Relaxed structures from a DFT study of interstitial Mg in MoS2 (P63/mmc)

They can include metastable forms and reference structures, such as a clean host or a free molecule. Learned potentials proposed many of the starting structures, and made any amorphous part.

A periodic cell (MgMo18S36, charge +2), relaxed in r2SCAN+rVV10:
55
Lattice="9.5196 0 0 4.7598 8.2442 0 0 0 12.4361" pbc="T T T"
Mg 14.273 8.24 -0.001
S 4.762 0.924 1.627
S 3.176 3.67 1.627
S 6.348 3.67 1.624
S 9.522 3.673 1.632
S 7.937 6.417 1.632
S 11.107 6.417 1.632
S 1.602 0.932 1.657
S 7.919 0.938 1.654
S 4.765 6.392 1.656
Mo 3.184 1.841 3.179
Mo 6.329 1.842 3.18
Mo 9.516 1.846 3.2
Mo 4.757 4.563 3.182
Mo 7.928 4.58 3.183
Mo 11.106 4.58 3.183
Mo 6.353 7.323 3.199
Mo 9.517 7.332 3.182
Mo 12.681 7.324 3.196
S 1.599 0.927 4.739
S 4.761 0.925 4.738
S 7.924 0.925 4.739
S 3.178 3.666 4.74
S 6.346 3.667 4.74
S 9.521 3.677 4.742
S 4.761 6.405 4.74
S 7.94 6.414 4.74
S 11.104 6.415 4.74
S 3.176 1.83 7.689
S 6.339 1.831 7.688
S 9.518 1.839 7.69
S 4.758 4.569 7.688
S 7.934 4.578 7.69
S 11.1 4.577 7.69
S 6.354 7.318 7.691
S 9.517 7.319 7.691
S 12.681 7.317 7.691
Mo 1.599 0.92 9.232
Mo 4.763 0.913 9.246
Mo 7.925 0.921 9.231
Mo 3.173 3.664 9.246
Mo 6.351 3.665 9.246
Mo 9.522 3.68 9.249
Mo 4.763 6.399 9.231
Mo 7.95 6.403 9.25
Mo 11.093 6.402 9.25
S 3.173 1.828 10.796
S 6.342 1.828 10.797
S 9.517 1.848 10.773
S 4.757 4.57 10.797
S 7.93 4.574 10.807
S 11.103 4.574 10.803
S 6.361 7.311 10.775
S 9.517 7.321 10.803
S 12.674 7.313 10.771

A periodic cell (MgMo18S36), relaxed in r2SCAN+rVV10:
55
Lattice="9.5196 0 0 4.7598 8.2442 0 0 0 12.4361" pbc="T T T"
S 1.606 0.931 1.644
S 4.767 0.93 1.622
S 7.924 0.925 1.642
S 3.189 3.667 1.626
S 6.335 3.663 1.63
S 9.519 3.671 1.627
S 4.758 6.408 1.636
S 7.934 6.412 1.631
S 11.097 6.412 1.633
Mo 3.195 1.844 3.196
Mo 6.335 1.839 3.203
Mo 9.52 1.844 3.197
Mo 4.759 4.582 3.206
Mo 7.924 4.572 3.182
Mo 11.111 4.564 3.18
Mo 6.352 7.33 3.198
Mo 9.507 7.346 3.184
Mo 12.684 7.327 3.2
S 1.595 0.927 4.749
S 9.519 3.673 4.737
S 7.939 6.407 4.742
S 11.091 6.405 4.739
S 4.764 0.922 4.753
S 7.935 0.923 4.754
S 3.184 3.67 4.753
S 6.337 3.666 4.75
S 4.763 6.423 4.756
S 3.189 1.839 7.69
S 6.34 1.837 7.687
S 9.516 1.821 7.673
S 4.76 4.571 7.692
S 7.942 4.578 7.68
S 11.095 4.573 7.676
S 6.344 7.321 7.676
S 9.515 7.322 7.676
S 12.685 7.318 7.68
Mo 1.595 0.917 9.229
Mo 4.772 0.898 9.245
Mo 7.927 0.915 9.231
Mo 3.168 3.681 9.249
Mo 6.355 3.672 9.247
Mo 9.52 3.662 9.223
Mo 4.759 6.401 9.232
Mo 7.944 6.406 9.227
Mo 11.084 6.4 9.233
S 3.182 1.833 10.796
S 6.344 1.832 10.798
S 9.522 1.834 10.794
S 4.76 4.573 10.803
S 7.944 4.581 10.8
S 11.09 4.577 10.803
S 6.355 7.32 10.788
S 9.512 7.314 10.808
S 12.671 7.314 10.785
Mg 14.276 8.243 12.434

A periodic cell (MgMo18S36, charge +1, atomic moments summing to 0.8 μB), relaxed in r2SCAN+rVV10:
55
Lattice="9.5196 0 0 4.7598 8.2442 0 0 0 12.4361" pbc="T T T"
S 4.765 0.927 1.631
S 3.182 3.669 1.633
S 6.343 3.667 1.633
S 9.52 3.672 1.636
S 7.936 6.415 1.637
S 11.102 6.415 1.638
S 1.605 0.931 1.657
S 7.922 0.93 1.655
S 4.761 6.402 1.652
Mo 3.189 1.843 3.194
Mo 6.332 1.84 3.197
Mo 9.518 1.843 3.202
Mo 4.757 4.571 3.2
Mo 7.926 4.577 3.187
Mo 11.107 4.573 3.187
Mo 6.352 7.326 3.202
Mo 9.512 7.336 3.188
Mo 12.682 7.326 3.202
S 1.597 0.927 4.747
S 4.763 0.922 4.749
S 6.342 3.667 4.749
S 9.52 3.675 4.743
S 7.94 6.411 4.745
S 11.098 6.411 4.744
S 7.929 0.925 4.75
S 3.18 3.67 4.75
S 4.762 6.414 4.751
S 3.181 1.834 7.686
S 6.339 1.833 7.684
S 9.517 1.831 7.678
S 4.759 4.569 7.686
S 7.937 4.577 7.681
S 11.099 4.574 7.679
S 6.35 7.319 7.679
S 9.515 7.322 7.68
S 12.682 7.318 7.682
Mo 1.597 0.918 9.227
Mo 4.767 0.908 9.241
Mo 7.927 0.918 9.227
Mo 3.172 3.671 9.243
Mo 6.353 3.668 9.242
Mo 9.521 3.673 9.23
Mo 4.762 6.401 9.227
Mo 7.947 6.404 9.232
Mo 11.089 6.401 9.235
S 3.177 1.829 10.791
S 6.343 1.829 10.792
S 9.519 1.841 10.778
S 4.759 4.572 10.793
S 7.936 4.577 10.796
S 11.097 4.575 10.797
S 6.357 7.315 10.775
S 9.514 7.318 10.798
S 12.673 7.313 10.771
Mg 14.276 8.242 12.433

A periodic cell (MgMo38S76), relaxed in r2SCAN+rVV10:
115
Lattice="-11.1062 -8.2442 0 1.5866 -13.7404 0 -3.1732 -5.4962 12.4361" pbc="T T T"
Mg 0 0 0
S -7.912 -21.056 1.611
S -9.517 -18.322 1.582
S -6.334 -18.312 1.572
S -7.93 -15.575 1.564
S -4.748 -15.556 1.566
S -1.579 -15.563 1.585
S -9.52 -12.83 1.57
S -6.352 -12.815 1.566
S -3.179 -12.808 1.572
S -0.014 -12.809 1.606
S -11.1 -10.092 1.616
S -7.935 -10.069 1.584
S -4.77 -10.064 1.568
S -1.597 -10.071 1.572
S -6.339 -7.317 1.571
S -3.172 -7.322 1.559
S -0.001 -7.337 1.57
S -4.747 -4.569 1.569
S -1.579 -4.584 1.577
Mo -7.924 -17.405 3.129
Mo -4.75 -17.391 3.122
Mo -9.516 -14.657 3.125
Mo -6.343 -14.649 3.119
Mo -3.169 -14.636 3.131
Mo -7.938 -11.907 3.132
Mo -4.767 -11.898 3.125
Mo -0.006 -9.166 3.131
Mo -6.349 -9.145 3.133
Mo -3.178 -9.146 3.124
Mo -4.751 -6.403 3.124
Mo -1.588 -6.415 3.125
Mo -3.163 -3.661 3.133
Mo -9.516 -20.14 3.163
Mo -6.323 -20.133 3.151
Mo -0.002 -14.649 3.166
Mo -11.1 -11.931 3.156
Mo -1.609 -11.887 3.154
Mo -9.507 -9.155 3.168
S -7.917 -21.052 4.716
S -9.515 -18.303 4.696
S -6.33 -18.302 4.692
S -3.167 -18.312 4.68
S -11.106 -15.576 4.681
S -7.927 -15.571 4.679
S -4.757 -15.56 4.679
S -1.597 -15.572 4.698
S -9.513 -12.84 4.696
S -6.347 -12.824 4.68
S -3.191 -12.809 4.695
S -0.009 -12.807 4.718
S -11.104 -10.085 4.717
S -7.918 -10.081 4.701
S -4.764 -10.068 4.682
S -1.602 -10.059 4.696
S -6.33 -7.316 4.696
S -3.173 -7.321 4.685
S -1.586 -4.595 4.694
S -11.107 -22.886 7.743
S -6.363 -20.164 7.741
S -11.091 -17.422 7.74
S -4.774 -17.4 7.736
S -1.589 -17.396 7.719
S -12.684 -14.674 7.719
S -9.502 -14.672 7.742
S -3.18 -14.64 7.74
S -11.095 -11.909 7.739
S -6.363 -9.179 7.744
S -3.178 -9.178 7.741
S -4.776 -6.429 7.72
S -9.52 -20.16 7.752
S -7.929 -17.413 7.754
S -6.346 -14.657 7.757
S -7.936 -11.921 7.758
S -4.766 -11.91 7.758
S -1.587 -11.905 7.756
S -9.526 -9.169 7.757
Mo -9.53 -23.82 9.303
Mo -11.105 -21.066 9.311
Mo -7.941 -21.078 9.313
Mo -12.687 -18.315 9.305
Mo -9.515 -18.335 9.312
Mo -6.344 -18.336 9.304
Mo -3.186 -18.326 9.269
Mo -11.085 -15.594 9.282
Mo -7.926 -15.583 9.312
Mo -4.755 -15.574 9.305
Mo -1.593 -15.55 9.28
Mo -12.691 -12.832 9.271
Mo -9.523 -12.845 9.305
Mo -6.35 -12.832 9.318
Mo -3.177 -12.824 9.312
Mo -7.943 -10.09 9.314
Mo -4.769 -10.076 9.307
Mo -6.369 -7.347 9.286
Mo -3.177 -7.341 9.274
S -1.593 -17.389 10.821
S -12.679 -14.672 10.831
S -4.78 -6.424 10.826
S -11.114 -22.897 10.86
S -7.946 -22.912 10.868
S -9.52 -20.158 10.877
S -6.354 -20.163 10.866
S -12.692 -20.144 10.867
S -11.095 -17.41 10.864
S -7.923 -17.417 10.868
S -4.758 -17.412 10.852
S -9.514 -14.673 10.865
S -6.341 -14.665 10.87
S -3.173 -14.651 10.866
S -11.114 -11.918 10.851
S -7.945 -11.925 10.871
S -4.763 -11.905 10.872
S -6.359 -9.169 10.864
S -3.176 -9.159 10.854

A periodic cell (MgMo38S76, charge +1, atomic moments summing to 0.8 μB), relaxed in r2SCAN+rVV10:
115
Lattice="-11.1062 -8.2442 0 1.5866 -13.7404 0 -3.1732 -5.4962 12.4361" pbc="T T T"
Mg 0 0 0
S -7.912 -21.055 1.619
S -9.518 -18.32 1.591
S -6.333 -18.31 1.582
S -7.93 -15.576 1.575
S -4.752 -15.559 1.576
S -1.583 -15.566 1.592
S -9.519 -12.833 1.581
S -6.354 -12.818 1.577
S -3.184 -12.811 1.582
S -0.019 -12.809 1.617
S -11.103 -10.096 1.622
S -7.935 -10.072 1.592
S -4.769 -10.066 1.578
S -1.598 -10.068 1.581
S -6.337 -7.319 1.582
S -3.173 -7.324 1.572
S 0 -7.336 1.578
S -4.749 -4.57 1.578
S -1.583 -4.587 1.584
Mo -7.926 -17.404 3.139
Mo -4.751 -17.392 3.133
Mo -9.517 -14.661 3.134
Mo -6.345 -14.651 3.13
Mo -3.172 -14.642 3.14
Mo -7.938 -11.908 3.14
Mo -4.769 -11.9 3.134
Mo -0.005 -9.163 3.139
Mo -6.349 -9.149 3.141
Mo -3.179 -9.15 3.134
Mo -4.752 -6.404 3.134
Mo -1.587 -6.416 3.134
Mo -3.165 -3.661 3.141
Mo -9.518 -20.138 3.168
Mo -6.322 -20.133 3.153
Mo -0.006 -14.655 3.17
Mo -11.104 -11.933 3.156
Mo -1.611 -11.889 3.155
Mo -9.508 -9.159 3.171
S -7.917 -21.054 4.715
S -9.516 -18.305 4.703
S -6.331 -18.304 4.699
S -3.168 -18.313 4.69
S -11.106 -15.575 4.69
S -7.927 -15.572 4.689
S -4.759 -15.562 4.689
S -1.597 -15.572 4.705
S -9.516 -12.84 4.7
S -6.349 -12.824 4.689
S -3.191 -12.811 4.7
S -0.013 -12.81 4.715
S -11.105 -10.089 4.716
S -7.922 -10.08 4.707
S -4.764 -10.07 4.691
S -1.6 -10.062 4.7
S -6.332 -7.318 4.7
S -3.173 -7.324 4.692
S -1.587 -4.594 4.7
S -11.106 -22.887 7.736
S -9.52 -20.157 7.744
S -6.361 -20.163 7.736
S -11.093 -17.419 7.736
S -7.929 -17.411 7.745
S -4.771 -17.401 7.73
S -1.588 -17.392 7.721
S -12.68 -14.671 7.721
S -9.502 -14.67 7.737
S -6.344 -14.657 7.747
S -3.177 -14.641 7.736
S -11.096 -11.909 7.732
S -7.934 -11.919 7.747
S -4.766 -11.909 7.747
S -1.587 -11.905 7.746
S -9.525 -9.167 7.746
S -6.362 -9.177 7.738
S -3.177 -9.176 7.733
S -4.776 -6.427 7.721
Mo -9.528 -23.82 9.295
Mo -11.106 -21.065 9.302
Mo -7.941 -21.077 9.302
Mo -12.689 -18.318 9.297
Mo -9.514 -18.331 9.303
Mo -6.344 -18.332 9.295
Mo -3.184 -18.322 9.266
Mo -11.082 -15.592 9.282
Mo -7.924 -15.581 9.302
Mo -4.755 -15.573 9.296
Mo -1.59 -15.548 9.28
Mo -12.687 -12.826 9.267
Mo -9.521 -12.839 9.297
Mo -6.348 -12.83 9.306
Mo -3.176 -12.82 9.303
Mo -7.942 -10.089 9.303
Mo -4.768 -10.077 9.298
Mo -6.371 -7.348 9.283
Mo -3.175 -7.343 9.268
S -4.758 -17.409 10.844
S -1.59 -17.385 10.814
S -12.675 -14.672 10.819
S -11.11 -11.915 10.844
S -3.175 -9.161 10.845
S -4.781 -6.426 10.817
S -11.11 -22.894 10.852
S -7.944 -22.911 10.858
S -9.52 -20.157 10.864
S -6.356 -20.162 10.854
S -12.693 -20.145 10.858
S -11.096 -17.413 10.855
S -7.924 -17.415 10.858
S -9.509 -14.67 10.854
S -6.339 -14.663 10.859
S -3.174 -14.647 10.855
S -7.942 -11.922 10.86
S -4.764 -11.905 10.861
S -6.36 -9.171 10.854

A periodic cell (MgMo38S76, charge +2), relaxed in r2SCAN+rVV10:
115
Lattice="-11.1062 -8.2442 0 1.5866 -13.7404 0 -3.1732 -5.4962 12.4361" pbc="T T T"
Mg -0.002 -0.001 0
S -7.91 -21.053 1.623
S -9.518 -18.319 1.592
S -6.333 -18.307 1.584
S -7.929 -15.577 1.579
S -4.754 -15.562 1.58
S -1.585 -15.567 1.593
S -9.517 -12.837 1.585
S -6.355 -12.82 1.58
S -3.188 -12.815 1.584
S -0.023 -12.808 1.623
S -11.106 -10.1 1.625
S -7.936 -10.073 1.593
S -4.769 -10.068 1.58
S -1.597 -10.065 1.583
S -6.334 -7.32 1.584
S -3.173 -7.325 1.577
S 0.001 -7.335 1.58
S -4.751 -4.572 1.58
S -1.588 -4.59 1.584
Mo -6.321 -20.134 3.147
Mo -7.927 -17.404 3.141
Mo -4.751 -17.394 3.136
Mo -9.517 -14.665 3.136
Mo -6.346 -14.653 3.134
Mo -3.174 -14.647 3.141
Mo -11.106 -11.936 3.148
Mo -7.938 -11.909 3.142
Mo -4.771 -11.902 3.136
Mo -1.613 -11.891 3.147
Mo -6.349 -9.153 3.142
Mo -3.18 -9.153 3.136
Mo -0.003 -9.161 3.141
Mo -4.753 -6.406 3.136
Mo -1.587 -6.417 3.136
Mo -3.168 -3.662 3.142
Mo -9.519 -20.137 3.168
Mo -0.011 -14.659 3.169
Mo -9.509 -9.164 3.169
S -7.916 -21.056 4.709
S -9.517 -18.307 4.706
S -6.332 -18.308 4.698
S -3.169 -18.315 4.694
S -11.106 -15.575 4.693
S -7.928 -15.571 4.693
S -4.76 -15.564 4.692
S -1.596 -15.572 4.706
S -9.518 -12.839 4.699
S -6.35 -12.824 4.693
S -3.189 -12.813 4.699
S -0.016 -12.811 4.709
S -11.106 -10.092 4.709
S -7.925 -10.08 4.707
S -4.764 -10.07 4.694
S -1.598 -10.065 4.699
S -6.334 -7.318 4.699
S -3.173 -7.325 4.693
S -1.587 -4.592 4.7
S -11.106 -22.889 7.736
S -9.52 -20.156 7.742
S -6.359 -20.163 7.737
S -11.095 -17.416 7.737
S -7.93 -17.411 7.742
S -4.768 -17.402 7.728
S -1.587 -17.389 7.726
S -12.677 -14.671 7.726
S -9.505 -14.669 7.737
S -6.343 -14.657 7.742
S -3.175 -14.642 7.736
S -11.097 -11.909 7.729
S -7.933 -11.918 7.743
S -4.766 -11.91 7.743
S -1.587 -11.907 7.743
S -9.524 -9.166 7.742
S -6.362 -9.174 7.737
S -3.176 -9.175 7.729
S -4.777 -6.426 7.726
Mo -9.525 -23.82 9.293
Mo -11.106 -21.065 9.3
Mo -7.94 -21.075 9.3
Mo -12.69 -18.32 9.294
Mo -9.514 -18.328 9.3
Mo -6.344 -18.329 9.293
Mo -3.184 -18.317 9.266
Mo -11.081 -15.591 9.289
Mo -7.923 -15.58 9.3
Mo -4.755 -15.572 9.293
Mo -1.587 -15.546 9.287
Mo -12.682 -12.822 9.266
Mo -9.519 -12.835 9.294
Mo -6.347 -12.828 9.301
Mo -3.176 -12.817 9.3
Mo -7.942 -10.088 9.299
Mo -4.766 -10.078 9.294
Mo -6.372 -7.347 9.289
Mo -3.174 -7.345 9.267
S -4.758 -17.408 10.842
S -1.587 -17.381 10.81
S -12.671 -14.673 10.812
S -11.108 -11.914 10.843
S -3.176 -9.162 10.843
S -4.783 -6.429 10.812
S -11.105 -22.892 10.851
S -7.942 -22.91 10.855
S -9.52 -20.156 10.858
S -6.359 -20.161 10.852
S -12.694 -20.147 10.856
S -11.096 -17.416 10.852
S -7.924 -17.413 10.856
S -9.505 -14.667 10.851
S -6.338 -14.661 10.856
S -3.176 -14.645 10.851
S -7.939 -11.919 10.856
S -4.764 -11.905 10.856
S -6.36 -9.174 10.851

A periodic cell (MgMo18S36, charge +2), relaxed in HSE06:
55
Lattice="9.5196 0 0 4.7598 8.2442 0 0 0 12.4361" pbc="T T T"
S 4.761 0.921 1.637
S 3.174 3.669 1.636
S 6.348 3.67 1.633
S 9.52 3.672 1.643
S 7.936 6.415 1.642
S 11.105 6.416 1.642
S 1.598 0.928 1.666
S 7.922 0.932 1.664
S 4.763 6.399 1.664
Mo 3.185 1.841 3.17
Mo 6.329 1.841 3.171
Mo 9.516 1.846 3.193
Mo 4.757 4.564 3.172
Mo 7.928 4.58 3.175
Mo 11.105 4.581 3.175
Mo 6.354 7.322 3.193
Mo 9.517 7.331 3.175
Mo 12.68 7.323 3.191
S 1.598 0.926 4.712
S 4.76 0.924 4.711
S 7.923 0.925 4.713
S 3.177 3.665 4.711
S 6.343 3.665 4.712
S 9.52 3.676 4.715
S 4.759 6.404 4.713
S 7.939 6.413 4.715
S 11.102 6.414 4.715
S 3.178 1.831 7.714
S 6.34 1.832 7.714
S 9.52 1.84 7.716
S 4.759 4.569 7.714
S 7.936 4.579 7.718
S 11.101 4.578 7.718
S 6.356 7.319 7.717
S 9.518 7.32 7.719
S 12.681 7.318 7.717
Mo 1.599 0.921 9.238
Mo 7.926 0.922 9.236
Mo 4.763 6.399 9.237
Mo 4.762 0.914 9.255
Mo 3.174 3.664 9.254
Mo 6.351 3.664 9.254
Mo 9.522 3.68 9.258
Mo 7.95 6.403 9.259
Mo 11.094 6.403 9.259
S 3.174 1.829 10.787
S 6.344 1.829 10.787
S 9.518 1.844 10.765
S 4.759 4.572 10.787
S 7.931 4.574 10.796
S 11.105 4.575 10.793
S 6.358 7.315 10.766
S 9.518 7.323 10.793
S 12.68 7.316 10.763
Mg 14.275 8.242 12.434

A periodic cell (MgMo18S36, charge +1, net moment 1 μB), relaxed in HSE06:
55
Lattice="9.5196 0 0 4.7598 8.2442 0 0 0 12.4361" pbc="T T T"
S 4.763 0.925 1.643
S 3.18 3.668 1.644
S 6.341 3.666 1.644
S 9.518 3.671 1.647
S 7.934 6.413 1.649
S 1.601 0.928 1.666
S 7.923 0.927 1.663
S 4.759 6.406 1.661
S 11.101 6.413 1.65
Mo 3.189 1.843 3.185
Mo 6.332 1.841 3.189
Mo 9.517 1.844 3.196
Mo 4.758 4.568 3.191
Mo 7.926 4.576 3.181
Mo 11.106 4.572 3.18
Mo 6.353 7.326 3.196
Mo 9.511 7.337 3.181
Mo 12.681 7.326 3.196
S 1.596 0.926 4.722
S 4.762 0.922 4.723
S 7.928 0.924 4.724
S 3.179 3.668 4.723
S 6.341 3.665 4.723
S 9.519 3.673 4.718
S 4.761 6.412 4.724
S 7.938 6.41 4.719
S 11.096 6.409 4.718
S 3.183 1.835 7.712
S 6.34 1.835 7.71
S 9.518 1.832 7.705
S 4.76 4.571 7.712
S 7.938 4.579 7.707
S 11.1 4.576 7.706
S 6.351 7.32 7.705
S 9.517 7.322 7.707
S 12.683 7.318 7.708
Mo 1.598 0.918 9.233
Mo 4.768 0.908 9.248
Mo 7.927 0.918 9.233
Mo 3.173 3.672 9.25
Mo 6.353 3.668 9.249
Mo 9.521 3.676 9.239
Mo 4.762 6.401 9.234
Mo 7.947 6.403 9.241
Mo 11.089 6.401 9.244
S 3.178 1.831 10.779
S 6.345 1.831 10.78
S 9.52 1.838 10.769
S 4.76 4.573 10.782
S 7.937 4.578 10.786
S 11.099 4.576 10.786
S 6.356 7.318 10.766
S 9.515 7.319 10.787
S 12.678 7.316 10.762
Mg 14.277 8.243 12.433

A periodic cell (MgMo18S36), relaxed in HSE06:
55
Lattice="9.5196 0 0 4.7598 8.2442 0 0 0 12.4361" pbc="T T T"
S 4.766 0.93 1.643
S 3.189 3.667 1.647
S 9.518 3.67 1.65
S 1.603 0.927 1.661
S 7.926 0.922 1.658
S 6.334 3.662 1.651
S 4.756 6.412 1.653
S 7.934 6.411 1.654
S 11.096 6.411 1.656
Mo 3.193 1.843 3.194
Mo 6.334 1.839 3.2
Mo 9.518 1.841 3.193
Mo 4.759 4.578 3.204
Mo 7.923 4.571 3.183
Mo 11.109 4.561 3.181
Mo 6.349 7.329 3.195
Mo 9.505 7.346 3.184
Mo 12.684 7.328 3.197
S 1.593 0.926 4.726
S 4.763 0.923 4.73
S 7.933 0.923 4.731
S 3.184 3.669 4.73
S 6.336 3.665 4.728
S 9.519 3.671 4.715
S 4.762 6.422 4.733
S 7.938 6.407 4.719
S 11.091 6.405 4.715
S 3.188 1.839 7.714
S 6.341 1.837 7.711
S 9.517 1.822 7.696
S 4.761 4.573 7.715
S 7.943 4.579 7.702
S 11.095 4.575 7.7
S 6.346 7.321 7.699
S 9.515 7.321 7.699
S 12.686 7.318 7.704
Mo 1.595 0.916 9.232
Mo 4.774 0.898 9.245
Mo 7.93 0.915 9.234
Mo 3.17 3.683 9.249
Mo 6.356 3.674 9.247
Mo 9.52 3.666 9.226
Mo 4.761 6.404 9.236
Mo 7.945 6.405 9.229
Mo 11.085 6.401 9.235
S 3.183 1.833 10.773
S 6.345 1.833 10.776
S 9.523 1.832 10.777
S 4.761 4.574 10.78
S 7.945 4.582 10.778
S 11.09 4.577 10.783
S 6.353 7.322 10.772
S 9.513 7.314 10.787
S 12.676 7.316 10.768
Mg 14.277 8.243 12.433

A periodic cell (MgMo18S36, charge +2), relaxed in DD-RSH-CAM:
55
Lattice="9.5196 0 0 4.7598 8.2442 0 0 0 12.4361" pbc="T T T"
S 4.761 0.921 1.637
S 3.174 3.669 1.637
S 6.348 3.67 1.634
S 9.52 3.672 1.644
S 7.936 6.415 1.643
S 11.105 6.416 1.643
S 1.597 0.928 1.668
S 7.922 0.932 1.665
S 4.763 6.4 1.666
Mo 3.185 1.841 3.17
Mo 6.329 1.841 3.171
Mo 9.516 1.846 3.194
Mo 4.757 4.564 3.172
Mo 7.928 4.58 3.176
Mo 11.105 4.58 3.176
Mo 6.354 7.322 3.193
Mo 9.517 7.331 3.175
Mo 12.68 7.323 3.191
S 1.598 0.926 4.712
S 4.76 0.924 4.711
S 7.923 0.925 4.713
S 3.177 3.666 4.712
S 6.343 3.665 4.712
S 9.52 3.676 4.716
S 4.759 6.404 4.713
S 7.94 6.413 4.715
S 11.102 6.414 4.715
S 3.178 1.831 7.714
S 6.339 1.832 7.714
S 9.52 1.84 7.716
S 4.759 4.569 7.714
S 7.936 4.579 7.718
S 11.101 4.578 7.718
S 6.356 7.319 7.716
S 9.518 7.319 7.718
S 12.681 7.318 7.717
Mo 1.6 0.921 9.238
Mo 7.926 0.922 9.236
Mo 4.763 6.399 9.236
Mo 4.762 0.913 9.254
Mo 3.174 3.664 9.254
Mo 6.351 3.664 9.253
Mo 9.522 3.68 9.258
Mo 7.95 6.403 9.259
Mo 11.094 6.403 9.259
S 3.174 1.829 10.786
S 6.343 1.829 10.786
S 9.517 1.843 10.764
S 4.759 4.572 10.786
S 7.931 4.574 10.796
S 11.105 4.575 10.792
S 6.357 7.314 10.765
S 9.518 7.323 10.792
S 12.68 7.317 10.761
Mg 14.275 8.242 12.434

A periodic cell (MgMo18S36, charge +1, net moment 1 μB), relaxed in DD-RSH-CAM:
55
Lattice="9.5196 0 0 4.7598 8.2442 0 0 0 12.4361" pbc="T T T"
S 4.764 0.925 1.644
S 3.181 3.669 1.645
S 6.341 3.666 1.645
S 9.519 3.671 1.649
S 1.601 0.928 1.668
S 7.923 0.927 1.665
S 4.759 6.406 1.662
S 7.934 6.414 1.65
S 11.101 6.414 1.651
Mo 3.189 1.843 3.186
Mo 6.332 1.841 3.19
Mo 9.517 1.843 3.196
Mo 4.758 4.569 3.192
Mo 7.926 4.576 3.181
Mo 11.106 4.572 3.18
Mo 6.352 7.326 3.197
Mo 9.511 7.336 3.182
Mo 12.681 7.326 3.197
S 1.596 0.926 4.722
S 4.762 0.922 4.723
S 7.928 0.924 4.725
S 3.179 3.668 4.724
S 6.341 3.665 4.723
S 9.519 3.674 4.718
S 4.761 6.412 4.725
S 7.939 6.41 4.72
S 11.097 6.409 4.718
S 3.183 1.835 7.711
S 6.34 1.834 7.71
S 9.518 1.832 7.704
S 4.76 4.571 7.711
S 7.938 4.579 7.706
S 11.1 4.576 7.706
S 6.351 7.32 7.705
S 9.517 7.322 7.706
S 12.683 7.318 7.707
Mo 1.598 0.919 9.232
Mo 4.768 0.908 9.248
Mo 7.927 0.918 9.232
Mo 3.173 3.672 9.249
Mo 6.353 3.668 9.248
Mo 9.521 3.675 9.238
Mo 4.762 6.401 9.233
Mo 7.947 6.403 9.24
Mo 11.09 6.401 9.243
S 3.178 1.831 10.778
S 6.344 1.831 10.779
S 9.52 1.838 10.767
S 4.76 4.573 10.781
S 7.937 4.578 10.784
S 11.098 4.576 10.784
S 6.355 7.318 10.764
S 9.515 7.319 10.785
S 12.678 7.316 10.761
Mg 14.277 8.243 12.433

A periodic cell (MgMo18S36), relaxed in DD-RSH-CAM:
55
Lattice="9.5196 0 0 4.7598 8.2442 0 0 0 12.4361" pbc="T T T"
S 4.766 0.93 1.644
S 3.189 3.667 1.649
S 1.603 0.928 1.663
S 7.926 0.922 1.661
S 6.334 3.663 1.653
S 9.518 3.67 1.651
S 4.756 6.412 1.655
S 7.934 6.411 1.655
S 11.097 6.411 1.657
Mo 3.193 1.843 3.196
Mo 6.334 1.839 3.202
Mo 9.518 1.84 3.194
Mo 4.759 4.579 3.206
Mo 7.923 4.571 3.183
Mo 11.109 4.562 3.181
Mo 6.348 7.329 3.196
Mo 9.505 7.345 3.185
Mo 12.684 7.328 3.198
S 1.593 0.926 4.726
S 4.763 0.922 4.73
S 7.933 0.923 4.732
S 3.184 3.67 4.731
S 6.336 3.665 4.728
S 9.519 3.672 4.715
S 4.762 6.422 4.734
S 7.938 6.408 4.719
S 11.091 6.406 4.716
S 3.188 1.839 7.713
S 6.341 1.837 7.71
S 9.517 1.822 7.696
S 4.76 4.573 7.714
S 7.943 4.579 7.701
S 11.095 4.574 7.699
S 6.345 7.321 7.698
S 9.515 7.322 7.699
S 12.686 7.318 7.703
Mo 1.595 0.916 9.231
Mo 4.774 0.9 9.245
Mo 7.93 0.915 9.233
Mo 3.17 3.682 9.248
Mo 6.356 3.673 9.246
Mo 9.52 3.665 9.224
Mo 4.761 6.404 9.235
Mo 7.945 6.406 9.228
Mo 11.085 6.401 9.234
S 3.182 1.833 10.772
S 6.345 1.833 10.775
S 9.523 1.831 10.775
S 4.761 4.574 10.779
S 7.945 4.582 10.777
S 11.09 4.577 10.781
S 6.353 7.323 10.769
S 9.513 7.314 10.785
S 12.676 7.316 10.766
Mg 14.277 8.243 12.433
